SnZn3Se3Te (Pm)

SnZn3Se3Te was modelled from SnGe3Se3Te (Pm; itself made from GeSe by substitution) by replacing Ge by Zn.

How was it computed?
rVV10: plane-wave DFT, gave the structure

Computing times, on virtual CPUs of a shared Intel Xeon (Granite Rapids) server
Method | k-points | One run
rVV10 | 8×9×3 | 3.6 min on 2 CPUs
One run is the wall time to compute the 8-atom cell from scratch, at fixed geometry with those k-points, plus any analysis of its bands, orbitals and charges, which differs between methods.

An atom moved by 2.1 Å as the cell relaxed, so its bonds may not be those that it was built with. The cell's proportions changed by 95% as it relaxed. Spin-orbit coupling is left out of the properties listed below, though the crystal holds Te. The geometry comes from the rVV10 functional, which tends to make lattice constants too large, by up to about 3%.

Where are the atoms?
The crystal is monoclinic (Pm). Its primitive cell in fractional coordinates:
a, b, c = 6.256, 4.228, 8.429 Å; α, β, γ = 90°, 97.81°, 90°
Zn 0.6339 0.5 0.1322
Zn 0.1246 0 0.9027
Zn 0.1461 0 0.3586
Se 0.405 0 0.1457
Se 0.3181 0 0.6582
Se 0.9404 0.5 0.3524
Sn 0.5717 0.5 0.5692
Te 0.8603 0.5 0.881

Sn has 3 Se at 2.81 to 3.13 and 1 Te at 2.98 Å.

What does the calculation predict?
Property | rVV10
Band gap (eV) | 0.66
Formation energy (eV/atom) | −0.465
Volume per atom (Å³) | 27.61
Harmonic-mean electron mass (m_e) | 0.271

In rVV10 the gap is indirect.